Relaxed structures: SnGe2SiO8

In SnGe2SiO8, every Sn atom was replaced by Zr, Hf or Pb. Each began in the structure of SnGe2SiO8, and the atoms and the lattice relaxed within its symmetry.

ZrGe2SiO8 (Pmmm), relaxed in PBE:
{"group": "Pmmm", "cell": {"a": 2.937, "b": 6.486, "c": 6.492}, "sites": [["Ge", "1d", 0.5, 0, 0.5], ["Ge", "1f", 0.5, 0.5, 0], ["O", "2o", 0.5, 0.1806, 0], ["O", "2p", 0.5, 0.2866, 0.5], ["O", "2q", 0, 0, 0.2983], ["O", "2r", 0, 0.5, 0.1818], ["Si", "1a", 0, 0, 0], ["Zr", "1g", 0, 0.5, 0.5]]}

PbGe2SiO8 (Pmmm), held on the lattice of SnGe2SiO8, relaxed in PBE:
{"group": "Pmmm", "cell": {"a": 2.937, "b": 6.413, "c": 6.422}, "sites": [["Ge", "1d", 0.5, 0, 0.5], ["Ge", "1f", 0.5, 0.5, 0], ["O", "2m", 0, 0.2963, 0], ["O", "2n", 0, 0.1773, 0.5], ["O", "2s", 0.5, 0, 0.1822], ["O", "2t", 0.5, 0.5, 0.2788], ["Pb", "1g", 0, 0.5, 0.5], ["Si", "1a", 0, 0, 0]]}
